Sr2CdPBi (P21/m)

Sr2CdPBi was built from Sr2ZnPBi (P21/m) by replacing Zn by Cd.

We optimised the atoms and lattice with plane-wave r2SCAN in our DFT code, keeping the symmetry. We then ran the hybrid HSE06 (VASP) and r2SCAN+SOC (our DFT code) on the result. For comparison we relaxed it with PBEsol (our DFT code).

Computing times, on virtual CPUs of a shared Intel Xeon server
Method | k-points | One run
r2SCAN (our DFT code) | 4×7×4 | 3.4 min on 1 CPU
r2SCAN (VASP) | 4×7×4 | not given
PBEsol (our DFT code) | 4×7×4 | 2.1 min on 1 CPU
TM (VASP) | 4×7×4 | not given
r2SCAN+SOC (our DFT code) | 4×7×4 | 2.2 min on 4 CPUs
HSE06 (VASP) | 3×4×2 | not given
HISS (our DFT code) | 4×7×4 | 2 min on 6 CPUs
One run is the wall time to compute the 10-atom cell from scratch, at fixed geometry with those k-points, plus any analysis of its bands, orbitals and charges, which differs between methods.

The formation energy's elemental references include orthorhombic P.

The crystal is monoclinic (P21/m). Its primitive cell in extended XYZ format, in Å:
10
Lattice="8.0423 0 0.1195 0 4.5771 0 -2.7437 0 8.991" pbc="T T T"
P 4.434 3.433 7.518
P 0.865 1.144 1.592
Cd 2.123 3.433 6.657
Cd 3.176 1.144 2.454
Sr 0.347 3.433 3.514
Sr 4.952 1.144 5.597
Sr -0.968 3.433 8.731
Sr 6.267 1.144 0.379
Bi 4.884 3.433 2.833
Bi 0.415 1.144 6.277

Property | Method and value
Band gap (eV) | r2SCAN gives 0.43, HSE06 gives 0.54, PBEsol gives 0.03, r2SCAN+SOC gives 0.32
Formation energy (eV/atom) | r2SCAN gives −0.959, PBEsol gives −0.795
Volume per atom (Å³) | r2SCAN gives 33.25, PBEsol gives 31.80
Bulk modulus (GPa) | PBEsol gives 28
Harmonic-mean electron mass (m_e) | r2SCAN gives 0.083
Harmonic-mean hole mass (m_e) | r2SCAN gives 0.10
Shear modulus (GPa) | PBEsol gives 16
Debye temperature from elasticity (K) | PBEsol gives 180
Highest TO phonon at Γ (cm⁻¹) | PBEsol gives 324

In r2SCAN the gap is direct; the valence edge is mainly Bi p and P p. Local-orbital LDA in the program SIESTA has no result, as its relaxation didn't settle in 14 steps.

At 0 K, PBEsol finds no imaginary vibration at the zone centre.